Relaxed structures from a DFT study of interstitial Ag in HfO2 (P21/c)

They can include metastable forms and reference structures, such as a clean host or a free molecule. Learned potentials proposed many of the starting structures, and made any amorphous part.

A periodic cell (AgHf48O96, charge +1), relaxed in r2SCAN:
145
Lattice="-4.249 10.3634 -5.2171 -4.249 -10.3634 -5.2171 -6.8419 0 10.4537" pbc="T T T"
Hf -7.787 0.193 -8.81
O -8.74 -1.325 -7.686
O -6.844 -4.287 -7.037
O -6.879 0.845 -7.02
Hf -10.302 -0.216 -6.709
Hf -8.025 -2.807 -6.293
Hf -8.018 2.391 -6.309
O -6.34 -1.7 -5.96
O -6.295 3.465 -6.049
O -4.484 1.255 -5.351
O -4.505 -9.115 -5.325
O -4.488 -3.904 -5.345
O -9.585 1.257 -5.341
O -4.483 6.452 -5.333
O -9.121 -1.256 -5.115
O -7.29 -3.465 -4.407
O -7.263 1.733 -4.432
O -7.299 6.902 -4.409
Hf -10.662 -2.418 -4.168
Hf -5.578 -7.541 -4.149
Hf -5.566 -2.377 -4.12
Hf -5.55 2.817 -4.142
Hf -5.598 7.98 -4.133
Hf -8.457 -4.975 -3.691
Hf -3.362 -4.938 -3.704
Hf -8.411 0.219 -3.741
Hf -3.345 0.219 -3.697
Hf -8.463 5.39 -3.693
Hf -3.344 5.4 -3.703
O -11.836 -0.881 -3.466
O -6.739 -6.049 -3.417
O -6.721 -0.862 -3.414
O -6.737 4.313 -3.426
O -9.994 1.313 -2.772
O -4.99 -9.013 -2.698
O -10.028 -3.862 -2.723
O -4.921 -3.85 -2.723
O -4.911 1.339 -2.734
O -4.91 6.524 -2.729
O -9.481 -1.381 -2.553
O -4.416 -6.517 -2.515
O -4.424 -1.335 -2.493
O -9.544 3.832 -2.493
O -4.426 3.853 -2.499
O -7.709 -4.334 -1.798
O -2.616 -4.301 -1.801
O -12.788 0.891 -1.802
O -7.71 0.866 -1.821
O -2.604 0.874 -1.809
O -7.722 6.04 -1.806
Hf -10.985 -0.257 -1.703
Hf -5.99 -5.41 -1.527
Hf -5.994 -0.217 -1.523
Hf -5.997 4.966 -1.536
Hf -8.868 -2.832 -1.08
Hf -3.789 -2.804 -1.083
Hf -8.859 2.378 -1.095
Hf -3.783 2.376 -1.09
Hf -8.905 7.544 -1.09
O -7.175 -6.912 -0.807
O -12.246 -1.749 -0.848
O -7.163 -1.733 -0.809
O -2.069 -1.723 -0.807
O -7.162 3.463 -0.808
O -2.069 3.469 -0.812
O -7.183 8.613 -0.819
O -10.385 1.245 -0.167
O -10.45 -3.947 -0.105
O -5.351 -3.934 -0.114
O -5.348 1.257 -0.119
O -10.47 6.441 -0.108
O -5.344 6.435 -0.124
O -9.98 -6.45 0.129
O -4.855 -6.444 0.108
O -9.935 -1.288 0.085
O -4.865 -1.255 0.119
O -9.977 3.937 0.127
O -4.859 3.929 0.113
Ag -12.251 0.262 0.478
O -8.145 -8.652 0.808
O -13.229 -3.511 0.767
O -8.139 -3.477 0.81
O -8.13 1.722 0.802
O -3.045 1.731 0.806
O -8.146 6.895 0.797
O -13.459 1.965 0.977
Hf -6.429 -7.561 1.069
Hf -11.514 -2.453 1.085
Hf -6.423 -2.384 1.086
Hf -6.422 2.811 1.088
Hf -11.557 2.931 1.141
Hf -9.307 -4.984 1.534
Hf -9.289 0.211 1.514
Hf -4.221 0.221 1.521
Hf -9.313 5.412 1.53
O -7.605 -6.068 1.816
O -7.601 -0.878 1.804
O -2.502 -0.855 1.798
O -7.607 4.308 1.806
O -12.688 4.423 1.809
O -12.892 -1.107 1.975
O -10.877 -3.859 2.504
O -5.786 -3.86 2.498
O -5.793 1.336 2.498
O -10.913 1.352 2.467
O -10.883 6.539 2.509
O -10.409 -6.516 2.741
O -10.44 -1.326 2.712
O -5.303 -1.342 2.729
O -5.294 3.842 2.729
O -10.413 3.869 2.743
O -10.401 9.046 2.745
O -8.58 -4.32 3.429
O -8.593 0.864 3.409
O -3.504 0.857 3.428
O -8.575 6.053 3.408
Hf -11.985 -5.39 3.707
Hf -6.86 -5.402 3.698
Hf -11.991 -0.249 3.741
Hf -6.861 -0.215 3.7
Hf -11.98 5.003 3.727
Hf -6.866 4.955 3.693
Hf -9.748 -2.8 4.141
Hf -9.757 2.372 4.137
Hf -4.655 2.376 4.142
Hf -9.752 7.554 4.133
Hf -9.785 -7.951 4.15
O -8.04 -6.911 4.443
O -8.039 -1.715 4.415
O -8.042 3.456 4.419
O -6.219 1.251 5.119
O -10.86 -6.403 5.325
O -10.845 -1.252 5.341
O -5.727 -1.255 5.343
O -10.834 3.932 5.345
O -10.86 9.106 5.37
O -9.027 -3.432 6.033
O -9.019 1.721 6.027
Hf -7.298 -2.365 6.312
Hf -7.305 2.805 6.313
Hf -5.086 0.221 6.75
O -8.465 -0.861 7.034
O -8.47 4.308 7.039
O -6.635 1.342 7.735
Hf -7.737 -0.22 8.93

A periodic cell (AgHf48O96, charge +3), relaxed in r2SCAN:
145
Lattice="-4.249 10.3634 -5.2171 -4.249 -10.3634 -5.2171 -6.8419 0 10.4537" pbc="T T T"
Hf -7.683 0.094 -8.919
Ag -6.374 2.592 -7.826
O -8.689 -1.333 -7.72
O -6.865 -4.316 -7.019
O -6.887 0.888 -6.97
Hf -10.314 -0.247 -6.741
Hf -8.039 -2.813 -6.292
Hf -8.353 2.38 -6.108
O -6.421 3.488 -6.063
O -6.327 -1.687 -6.025
O -4.519 1.269 -5.372
O -4.428 -9.118 -5.294
O -4.5 -3.925 -5.324
O -9.736 1.202 -5.259
O -4.477 6.46 -5.329
O -9.117 -1.264 -5.11
O -7.293 -3.456 -4.415
O -7.351 1.727 -4.409
O -7.294 6.889 -4.42
Hf -5.603 -7.556 -4.11
Hf -10.685 -2.373 -4.122
Hf -5.59 -2.361 -4.13
Hf -5.563 2.77 -4.11
Hf -5.608 7.97 -4.134
Hf -8.482 -4.96 -3.695
Hf -3.426 -4.912 -3.704
Hf -8.481 0.17 -3.659
Hf -3.342 0.216 -3.694
Hf -8.467 5.398 -3.673
Hf -3.346 5.398 -3.688
O -6.745 4.298 -3.463
O -6.755 -6.039 -3.408
O -11.867 -0.855 -3.395
O -6.748 -0.872 -3.409
O -4.938 -9.041 -2.669
O -10.043 -3.841 -2.715
O -4.934 -3.841 -2.718
O -10.027 1.334 -2.702
O -4.923 1.331 -2.736
O -4.921 6.515 -2.727
O -9.552 -1.334 -2.488
O -4.43 -1.34 -2.499
O -9.562 3.849 -2.496
O -4.434 3.834 -2.51
O -4.476 -6.521 -2.446
O -7.748 -4.309 -1.795
O -2.591 -4.323 -1.823
O -7.697 0.844 -1.806
O -2.608 0.874 -1.806
O -7.723 6.038 -1.803
O -12.844 0.885 -1.736
Hf -6.066 -5.381 -1.508
Hf -11.122 -0.215 -1.525
Hf -5.984 -0.238 -1.513
Hf -5.986 4.975 -1.534
Hf -8.906 -2.797 -1.067
Hf -3.787 -2.81 -1.082
Hf -8.807 2.376 -1.15
Hf -3.782 2.376 -1.077
Hf -8.905 7.556 -1.076
O -7.183 -6.931 -0.784
O -12.295 -1.706 -0.779
O -7.178 -1.725 -0.799
O -2.069 -1.728 -0.808
O -7.122 3.442 -0.839
O -2.048 3.449 -0.79
O -12.238 3.456 -0.789
O -7.188 8.621 -0.798
O -10.402 1.274 -0.152
O -10.478 -3.91 -0.098
O -5.351 -3.942 -0.107
O -5.343 1.248 -0.113
O -10.473 6.447 -0.089
O -5.357 6.438 -0.115
O -9.998 -6.428 0.132
O -4.862 -1.271 0.117
O -9.99 -1.238 0.126
O -4.852 3.93 0.115
O -9.853 3.981 0.06
O -4.939 -6.455 0.171
O -13.271 -3.452 0.827
O -8.162 -3.455 0.818
O -3.038 1.711 0.815
O -8.157 1.75 0.803
O -8.153 6.926 0.817
O -8.219 -8.622 0.858
O -13.169 1.695 0.865
Hf -11.236 2.803 0.91
Hf -11.553 -2.371 1.101
Hf -6.435 -2.384 1.086
Hf -6.42 2.81 1.091
Hf -6.534 -7.556 1.169
Hf -9.357 -4.943 1.531
Hf -9.274 0.2 1.527
Hf -4.237 0.213 1.528
Hf -9.276 5.43 1.542
O -7.644 -6.024 1.825
O -12.75 -0.857 1.841
O -7.592 -0.872 1.814
O -2.51 -0.878 1.807
O -12.702 4.296 1.772
O -7.589 4.325 1.803
O -10.911 -3.841 2.518
O -5.788 -3.847 2.507
O -10.864 1.341 2.465
O -5.796 1.336 2.5
O -10.901 6.516 2.521
O -10.407 -1.34 2.736
O -5.298 -1.339 2.734
O -5.295 3.847 2.736
O -10.402 3.861 2.688
O -10.419 9.031 2.746
O -10.418 -6.511 2.755
O -8.593 -4.308 3.428
O -8.586 0.858 3.427
O -3.503 0.858 3.433
O -8.582 6.061 3.429
Hf -11.999 -5.396 3.713
Hf -6.859 -5.351 3.678
Hf -11.915 -0.269 3.723
Hf -6.859 -0.22 3.714
Hf -6.855 4.97 3.707
Hf -11.906 5.089 3.721
Hf -9.777 -7.95 4.129
Hf -9.75 -2.819 4.149
Hf -9.738 2.375 4.129
Hf -4.671 2.373 4.145
Hf -9.733 7.576 4.152
O -8.047 -1.725 4.434
O -8.053 3.472 4.421
O -6.239 1.253 5.121
O -10.84 -1.256 5.343
O -10.912 3.937 5.313
O -10.864 9.087 5.348
O -10.822 -6.45 5.391
O -5.735 -1.255 5.351
O -9.014 -3.493 6.044
O -9.043 1.734 6.026
Hf -7.302 -2.368 6.311
Hf -7.31 2.807 6.312
Hf -5.106 0.208 6.77
O -8.475 -0.865 7.038
O -8.483 4.31 7.042
O -6.658 1.349 7.746
Hf -7.746 -0.215 8.924

A periodic cell (AgHf48O96, charge -1), relaxed in r2SCAN:
145
Lattice="-4.249 10.3634 -5.2171 -4.249 -10.3634 -5.2171 -6.8419 0 10.4537" pbc="T T T"
Hf -7.517 0.274 -8.888
O -8.73 -1.367 -7.697
O -6.882 -4.308 -7.017
O -6.947 0.696 -6.853
Hf -10.264 -0.22 -6.738
Hf -8.052 -2.801 -6.292
Hf -8.094 2.318 -6.242
O -6.321 -1.764 -5.975
O -6.36 3.495 -6.027
O -4.483 -9.08 -5.341
O -4.496 -3.848 -5.336
O -9.65 1.232 -5.277
O -4.508 1.29 -5.336
O -4.514 6.45 -5.34
O -9.141 -1.263 -5.068
O -7.31 -3.456 -4.39
O -7.321 1.734 -4.372
O -7.309 6.903 -4.406
Hf -5.573 -7.56 -4.102
Hf -10.726 -2.351 -4.103
Hf -5.61 -2.346 -4.112
Hf -5.592 2.82 -4.138
Hf -5.579 8.01 -4.118
Hf -8.487 -4.945 -3.681
Hf -3.372 -4.795 -3.721
Hf -8.511 0.212 -3.655
Hf -3.364 0.243 -3.681
Hf -8.483 5.396 -3.679
Hf -3.369 5.4 -3.696
O -6.804 -6.053 -3.395
O -11.908 -0.881 -3.374
O -6.781 -0.863 -3.384
O -6.769 4.315 -3.403
O -5.067 -9.08 -2.661
O -10.068 -3.819 -2.709
O -4.945 -3.799 -2.711
O -10.039 1.36 -2.699
O -4.935 1.35 -2.723
O -4.937 6.504 -2.731
O -4.447 -1.303 -2.475
O -9.569 3.865 -2.465
O -4.452 3.851 -2.495
O -4.565 -6.464 -2.424
O -9.602 -1.291 -2.439
O -12.772 1.041 -2.051
O -7.761 -4.271 -1.794
O -2.639 -4.284 -1.799
O -7.713 0.883 -1.791
O -2.62 0.887 -1.794
O -7.734 6.056 -1.797
Hf -6.063 -5.385 -1.495
Hf -11.235 -0.154 -1.459
Hf -6.013 -0.209 -1.507
Hf -6.001 4.985 -1.521
Hf -8.942 -2.776 -1.062
Hf -3.806 -2.785 -1.057
Hf -8.848 2.396 -1.103
Hf -3.791 2.391 -1.071
Hf -8.912 7.55 -1.073
O -7.223 -6.87 -0.775
O -12.331 -1.709 -0.772
O -7.211 -1.701 -0.778
O -2.096 -1.698 -0.795
O -7.16 3.48 -0.791
O -2.086 3.468 -0.789
O -7.221 8.646 -0.773
O -10.483 -3.922 -0.099
O -5.375 -3.921 -0.096
O -10.333 1.274 -0.129
O -5.358 1.264 -0.108
O -5.372 6.446 -0.112
O -10.005 -6.432 0.142
O -4.895 -1.255 0.128
O -9.955 3.934 0.113
O -4.87 3.94 0.124
O -4.913 -6.454 0.164
O -10.026 -1.245 0.166
O -12.83 1.022 0.333
O -8.153 -8.66 0.725
O -8.177 -3.462 0.834
O -8.129 1.733 0.832
O -3.047 1.717 0.81
O -8.182 6.895 0.817
Hf -11.423 2.681 0.999
Hf -6.472 -7.558 1.116
Hf -11.577 -2.373 1.122
Hf -6.453 -2.385 1.099
Hf -6.443 2.83 1.104
Hf -9.305 0.207 1.542
Hf -4.226 0.225 1.532
Hf -9.363 5.406 1.549
Hf -9.356 -4.97 1.554
O -12.556 4.639 1.69
O -7.613 -0.873 1.82
O -2.546 -0.897 1.819
O -7.637 4.325 1.82
O -7.652 -6.07 1.861
Ag -13.811 2.914 1.894
O -12.767 -0.991 1.951
O -10.914 -3.851 2.512
O -5.813 -3.856 2.514
O -10.892 1.287 2.503
O -5.8 1.348 2.495
O -10.891 6.577 2.528
O -5.318 -1.342 2.73
O -10.432 3.819 2.734
O -5.329 3.869 2.737
O -10.428 -6.525 2.758
O -10.396 -1.339 2.755
O -8.583 0.883 3.431
O -3.512 0.861 3.413
O -8.611 6.057 3.432
O -8.61 -4.31 3.463
Hf -11.999 -5.388 3.726
Hf -6.892 -5.399 3.735
Hf -6.868 -0.209 3.698
Hf -11.994 5.003 3.696
Hf -6.895 4.978 3.713
Hf -12.002 -0.246 3.756
Hf -9.766 -2.77 4.136
Hf -9.776 2.378 4.148
Hf -4.662 2.379 4.123
Hf -9.735 -8.061 4.159
Hf -9.79 7.577 4.157
O -8.044 -1.697 4.42
O -8.066 3.477 4.44
O -8.063 -6.919 4.474
O -6.249 -3.916 5.125
O -6.242 1.27 5.102
O -5.746 -1.255 5.324
O -10.866 3.94 5.344
O -10.92 -6.302 5.35
O -10.869 -1.211 5.364
O -10.877 9.123 5.355
O -9.034 1.734 6.043
O -9.033 6.88 6.025
O -9.07 -3.311 6.062
Hf -7.297 -2.33 6.324
Hf -7.317 2.823 6.335
Hf -5.104 0.246 6.697
O -8.477 -0.834 7.045
O -8.498 4.308 7.057
O -6.67 1.332 7.723
O -6.167 -1.293 7.959
Hf -7.743 -0.204 8.943

A periodic cell (AgHf48O96, charge -3), relaxed in r2SCAN:
145
Lattice="-4.249 10.3634 -5.2171 -4.249 -10.3634 -5.2171 -6.8419 0 10.4537" pbc="T T T"
Hf -7.581 0.153 -8.951
O -8.731 -1.383 -7.711
O -6.884 -4.333 -7.008
O -6.983 0.681 -6.89
Hf -10.267 -0.218 -6.735
Hf -8.053 -2.822 -6.289
Hf -8.147 2.337 -6.319
O -6.339 3.429 -6.073
O -6.317 -1.78 -6.003
O -4.587 -9.113 -5.335
O -4.499 -3.897 -5.324
O -9.677 1.216 -5.273
O -4.503 1.262 -5.336
O -4.513 6.408 -5.322
O -9.134 -1.28 -5.072
O -7.309 -3.459 -4.402
O -7.326 1.719 -4.4
O -7.33 6.874 -4.411
Hf -5.619 2.787 -4.151
Hf -5.488 -7.583 -4.085
Hf -5.59 -2.373 -4.119
Hf -10.718 -2.311 -4.061
Hf -5.614 7.967 -4.127
Hf -8.481 -4.953 -3.683
Hf -3.356 -4.917 -3.679
Hf -8.507 0.207 -3.668
Hf -3.366 0.223 -3.683
Hf -8.511 5.367 -3.685
Hf -3.37 5.378 -3.682
O -6.805 -6.046 -3.403
O -6.767 -0.883 -3.394
O -6.77 4.312 -3.425
O -11.964 -0.866 -3.309
O -10.088 -3.821 -2.705
O -4.942 -3.801 -2.705
O -4.936 1.335 -2.736
O -9.981 1.355 -2.702
O -4.946 6.488 -2.722
O -5.167 -9.08 -2.637
O -9.61 -1.298 -2.457
O -4.439 -1.315 -2.482
O -4.456 3.84 -2.493
O -9.562 3.855 -2.474
O -4.583 -6.399 -2.412
O -12.576 1.405 -2.304
O -7.788 -4.256 -1.8
O -2.643 -4.323 -1.763
O -7.692 0.875 -1.8
O -2.623 0.871 -1.807
O -7.736 6.055 -1.792
Hf -6.098 -5.384 -1.486
Hf -6.008 -0.223 -1.52
Hf -6.004 4.972 -1.524
Hf -11.468 -0.072 -1.406
Hf -3.817 -2.809 -1.072
Hf -8.977 -2.746 -1.07
Hf -8.866 2.365 -1.126
Hf -3.763 2.381 -1.065
Hf -8.908 7.562 -1.069
O -7.246 -6.878 -0.793
O -12.24 -1.87 -0.81
O -7.219 -1.705 -0.782
O -2.117 -1.719 -0.808
O -7.156 3.447 -0.828
O -2.067 3.465 -0.788
O -12.182 3.444 -0.726
O -7.237 8.672 -0.735
O -13.203 0.451 -0.262
O -10.472 -3.952 -0.085
O -5.396 -3.926 -0.092
O -10.418 1.296 -0.106
O -5.357 1.256 -0.126
O -5.382 6.442 -0.106
O -9.987 -6.451 0.132
O -4.901 -1.269 0.112
O -4.879 3.936 0.113
O -9.822 4.036 0.069
O -4.957 -6.467 0.17
O -10.017 -1.249 0.192
O -8.111 -8.755 0.557
O -13.296 -3.483 0.841
O -8.182 -3.457 0.839
O -8.154 1.725 0.809
O -3.047 1.712 0.798
O -8.17 6.933 0.837
Hf -6.512 -7.611 1.124
Hf -11.553 -2.405 1.121
Hf -6.459 -2.39 1.092
Hf -11.201 2.832 1.102
Hf -6.452 2.821 1.073
Hf -9.322 0.192 1.55
Hf -4.213 0.222 1.503
Hf -9.345 -4.99 1.557
Hf -9.316 5.457 1.557
O -7.643 -6.071 1.84
O -7.611 -0.871 1.82
O -2.555 -0.933 1.814
Ag -13.634 2.581 1.803
O -7.619 4.325 1.811
O -12.573 4.566 1.762
O -12.725 -0.957 1.893
O -10.906 -3.862 2.522
O -5.806 -3.857 2.506
O -10.851 1.331 2.515
O -5.821 1.337 2.465
O -10.89 6.564 2.54
O -10.424 -6.539 2.736
O -5.321 -1.355 2.729
O -5.332 3.869 2.713
O -10.4 9.053 2.748
O -10.396 -1.347 2.771
O -10.363 3.864 2.767
O -3.533 0.835 3.355
O -8.575 0.864 3.445
O -8.604 -4.32 3.462
O -8.606 6.024 3.454
Hf -11.972 -5.423 3.733
Hf -6.866 -5.393 3.733
Hf -12.038 -0.234 3.727
Hf -6.869 -0.226 3.699
Hf -12.003 4.976 3.72
Hf -6.879 4.965 3.715
Hf -4.665 2.359 4.064
Hf -9.776 -2.797 4.162
Hf -9.755 2.363 4.176
Hf -9.781 7.561 4.168
Hf -9.614 -8.084 4.252
O -8.052 -1.714 4.426
O -8.047 3.461 4.446
O -6.241 -3.874 5.132
O -6.251 1.28 5.086
O -10.843 -6.351 5.316
O -5.752 -1.233 5.325
O -10.924 9.026 5.34
O -10.874 -1.238 5.368
O -10.868 3.908 5.352
O -9.062 -3.368 6.077
O -9.024 1.722 6.052
Hf -7.306 -2.344 6.333
Hf -7.292 2.814 6.349
Hf -5.106 0.297 6.683
O -8.48 -0.846 7.039
O -8.495 4.293 7.049
O -6.646 1.29 7.723
Hf -7.723 -0.209 8.95

A periodic cell (AgHf48O96, charge -2, atomic moments summing to 0.8 μB), relaxed in r2SCAN:
145
Lattice="-4.249 10.3634 -5.2171 -4.249 -10.3634 -5.2171 -6.8419 0 10.4537" pbc="T T T"
Hf -7.56 0.138 -8.954
O -8.732 -1.379 -7.718
O -6.883 -4.327 -7.015
O -6.962 0.682 -6.884
Hf -10.267 -0.214 -6.752
Hf -8.055 -2.821 -6.293
Hf -8.118 2.324 -6.283
O -6.34 3.445 -6.062
O -6.318 -1.781 -5.999
O -4.57 -9.098 -5.343
O -4.493 -3.889 -5.333
O -9.662 1.216 -5.289
O -4.5 1.266 -5.333
O -4.514 6.419 -5.329
O -9.136 -1.276 -5.079
O -7.308 -3.466 -4.406
O -7.322 1.72 -4.39
O -7.328 6.879 -4.417
Hf -5.541 -7.58 -4.115
Hf -5.597 -2.37 -4.124
Hf -10.722 -2.308 -4.071
Hf -5.612 2.797 -4.145
Hf -5.613 7.971 -4.13
Hf -8.491 -4.948 -3.687
Hf -3.363 -4.88 -3.701
Hf -8.512 0.2 -3.663
Hf -3.366 0.225 -3.686
Hf -8.509 5.376 -3.688
Hf -3.37 5.385 -3.688
O -6.803 -6.056 -3.408
O -6.772 -0.884 -3.396
O -6.774 4.314 -3.425
O -11.958 -0.866 -3.319
O -5.091 -9.079 -2.671
O -10.079 -3.817 -2.71
O -4.937 -3.813 -2.72
O -4.937 1.337 -2.736
O -9.992 1.36 -2.711
O -4.946 6.491 -2.726
O -9.61 -1.294 -2.459
O -4.445 -1.32 -2.488
O -4.46 3.842 -2.5
O -9.565 3.862 -2.478
O -4.538 -6.441 -2.446
O -12.6 1.371 -2.294
O -7.771 -4.262 -1.806
O -2.64 -4.311 -1.781
O -7.698 0.873 -1.799
O -2.627 0.873 -1.81
O -7.738 6.062 -1.797
Hf -6.075 -5.394 -1.509
Hf -6.011 -0.224 -1.522
Hf -6.01 4.977 -1.527
Hf -11.444 -0.074 -1.411
Hf -8.969 -2.752 -1.078
Hf -3.817 -2.804 -1.074
Hf -8.866 2.368 -1.131
Hf -3.784 2.382 -1.08
Hf -8.909 7.567 -1.078
O -7.237 -6.872 -0.799
O -12.255 -1.849 -0.813
O -7.22 -1.706 -0.788
O -2.116 -1.715 -0.81
O -7.163 3.455 -0.825
O -2.082 3.464 -0.801
O -12.218 3.448 -0.718
O -7.236 8.683 -0.749
O -13.147 0.503 -0.19
O -10.476 -3.945 -0.093
O -5.391 -3.932 -0.105
O -10.418 1.312 -0.11
O -5.361 1.254 -0.127
O -5.382 6.443 -0.11
O -9.989 -6.449 0.127
O -4.902 -1.272 0.109
O -4.881 3.935 0.11
O -9.855 4.021 0.081
O -4.938 -6.467 0.156
O -10.028 -1.238 0.182
O -8.103 -8.749 0.557
O -13.295 -3.479 0.831
O -8.185 -3.458 0.83
O -8.158 1.729 0.808
O -3.055 1.716 0.789
O -8.17 6.933 0.826
Hf -6.504 -7.599 1.109
Hf -11.553 -2.405 1.113
Hf -6.465 -2.389 1.087
Hf -11.24 2.842 1.09
Hf -6.455 2.823 1.072
Hf -9.349 -4.987 1.549
Hf -9.331 0.202 1.543
Hf -4.224 0.219 1.499
Hf -9.315 5.458 1.551
O -7.649 -6.079 1.841
O -7.62 -0.868 1.812
O -2.554 -0.923 1.806
Ag -13.689 2.637 1.798
O -7.621 4.328 1.807
O -12.574 4.565 1.758
O -12.731 -0.968 1.908
O -10.909 -3.86 2.514
O -5.811 -3.853 2.501
O -10.891 1.329 2.509
O -5.816 1.339 2.465
O -10.887 6.57 2.533
O -10.43 -6.533 2.736
O -5.324 -1.345 2.722
O -5.331 3.872 2.709
O -10.4 9.065 2.747
O -10.399 -1.342 2.765
O -10.374 3.863 2.755
O -3.51 0.86 3.339
O -8.589 0.873 3.433
O -8.606 6.031 3.445
O -8.606 -4.319 3.453
Hf -11.98 -5.417 3.724
Hf -6.877 -5.394 3.723
Hf -12.023 -0.243 3.744
Hf -6.877 -0.219 3.69
Hf -12 4.987 3.719
Hf -6.882 4.967 3.711
Hf -9.772 -2.791 4.147
Hf -4.664 2.366 4.064
Hf -9.644 -8.095 4.22
Hf -9.761 2.37 4.173
Hf -9.781 7.564 4.159
O -8.054 -1.707 4.422
O -8.053 3.467 4.442
O -6.24 -3.882 5.122
O -6.249 1.281 5.081
O -10.881 -6.345 5.336
O -5.754 -1.234 5.318
O -10.867 3.916 5.348
O -10.921 9.044 5.337
O -10.872 -1.236 5.364
O -9.024 1.722 6.047
O -9.055 -3.366 6.065
Hf -7.297 -2.338 6.325
Hf -7.297 2.817 6.342
Hf -5.104 0.294 6.673
O -8.48 -0.849 7.037
O -8.498 4.297 7.045
O -6.647 1.297 7.723
Hf -7.735 -0.209 8.941

A periodic cell (AgHf48O96, atomic moments summing to 0.8 μB), relaxed in r2SCAN:
145
Lattice="-4.249 10.3634 -5.2171 -4.249 -10.3634 -5.2171 -6.8419 0 10.4537" pbc="T T T"
Hf -7.632 0.204 -8.854
Ag -6.936 2.835 -8.4
O -8.72 -1.358 -7.7
O -6.875 -4.322 -7.009
O -6.944 0.744 -6.888
Hf -10.289 -0.23 -6.72
Hf -8.045 -2.813 -6.291
Hf -8.144 2.354 -6.18
O -6.318 -1.758 -6.003
O -6.353 3.492 -6.003
O -4.466 -9.081 -5.318
O -4.503 -3.9 -5.328
O -9.674 1.223 -5.263
O -4.508 1.274 -5.336
O -4.504 6.442 -5.333
O -9.132 -1.269 -5.085
O -7.313 -3.457 -4.394
O -7.322 1.73 -4.356
O -7.303 6.892 -4.409
Hf -5.591 -7.562 -4.089
Hf -10.705 -2.378 -4.121
Hf -5.602 -2.359 -4.12
Hf -5.584 2.815 -4.129
Hf -5.594 7.991 -4.121
Hf -8.491 -4.96 -3.684
Hf -3.371 -4.851 -3.718
Hf -8.494 0.2 -3.667
Hf -3.365 0.229 -3.684
Hf -8.481 5.396 -3.673
Hf -3.361 5.399 -3.687
O -6.803 -6.05 -3.401
O -11.875 -0.878 -3.404
O -6.764 -0.866 -3.398
O -6.765 4.31 -3.401
O -5.084 -9.085 -2.651
O -10.067 -3.837 -2.708
O -4.94 -3.815 -2.714
O -10.039 1.34 -2.702
O -4.931 1.339 -2.716
O -4.934 6.506 -2.723
O -9.574 -1.325 -2.468
O -4.441 -1.322 -2.48
O -4.444 3.845 -2.492
O -9.573 3.852 -2.474
O -4.591 -6.461 -2.423
O -12.806 0.913 -1.904
O -7.769 -4.293 -1.791
O -2.623 -4.316 -1.814
O -7.723 0.852 -1.786
O -2.618 0.881 -1.79
O -7.74 6.042 -1.787
Hf -6.075 -5.383 -1.488
Hf -11.144 -0.208 -1.516
Hf -6.006 -0.221 -1.507
Hf -6.006 4.971 -1.521
Hf -8.926 -2.795 -1.061
Hf -3.8 -2.805 -1.07
Hf -8.855 2.378 -1.11
Hf -3.792 2.38 -1.066
Hf -8.92 7.547 -1.069
O -7.215 -6.901 -0.776
O -12.321 -1.688 -0.771
O -7.197 -1.721 -0.788
O -2.084 -1.72 -0.802
O -7.161 3.455 -0.802
O -2.068 3.458 -0.78
O -7.211 8.617 -0.789
O -10.487 -3.916 -0.094
O -5.371 -3.925 -0.097
O -10.394 1.267 -0.134
O -5.361 1.255 -0.106
O -10.497 6.438 -0.081
O -5.372 6.437 -0.109
O -10.004 -6.43 0.137
O -4.881 -1.261 0.126
O -10.007 -1.247 0.141
O -9.924 3.939 0.104
O -4.875 3.931 0.123
O -4.92 -6.446 0.171
O -13.021 1.406 0.575
O -8.186 -8.635 0.802
O -13.284 -3.462 0.825
O -8.175 -3.458 0.83
O -8.155 1.737 0.825
O -3.055 1.715 0.822
O -8.176 6.902 0.823
Hf -11.381 2.766 0.994
Hf -6.484 -7.556 1.128
Hf -11.574 -2.363 1.118
Hf -6.448 -2.379 1.097
Hf -6.442 2.816 1.102
Hf -9.36 -4.959 1.548
Hf -9.316 0.208 1.541
Hf -4.232 0.214 1.539
Hf -9.34 5.415 1.556
O -12.548 4.543 1.68
O -7.644 -6.042 1.833
O -7.616 -0.87 1.816
O -2.538 -0.895 1.82
O -7.623 4.324 1.818
O -12.767 -0.921 1.889
O -5.808 -3.853 2.513
O -10.92 -3.844 2.517
O -10.894 1.326 2.492
O -5.807 1.338 2.5
O -10.896 6.555 2.536
O -10.424 -6.521 2.747
O -10.416 -1.331 2.742
O -5.32 -1.345 2.735
O -10.403 3.836 2.732
O -5.324 3.853 2.741
O -10.421 9.054 2.75
O -3.528 0.843 3.443
O -8.592 0.869 3.432
O -8.601 6.065 3.44
O -8.616 -4.306 3.452
Hf -11.996 -5.402 3.726
Hf -6.892 -5.383 3.713
Hf -12.009 -0.23 3.735
Hf -6.875 -0.215 3.705
Hf -11.971 4.996 3.711
Hf -6.886 4.973 3.714
Hf -9.75 -8.032 4.113
Hf -9.778 -2.776 4.141
Hf -9.773 2.37 4.149
Hf -4.671 2.374 4.139
Hf -9.777 7.576 4.164
O -8.034 -6.918 4.426
O -8.051 -1.712 4.427
O -8.06 3.465 4.432
O -6.242 1.258 5.113
O -5.748 -1.262 5.343
O -10.858 3.935 5.346
O -10.845 -6.393 5.362
O -10.868 -1.233 5.359
O -10.878 9.118 5.361
O -9.035 1.73 6.045
O -9.067 -3.36 6.057
Hf -7.308 -2.349 6.331
Hf -7.317 2.814 6.322
Hf -5.095 0.218 6.727
O -8.478 -0.842 7.048
O -8.488 4.311 7.051
O -6.658 1.335 7.729
Hf -7.749 -0.206 8.947
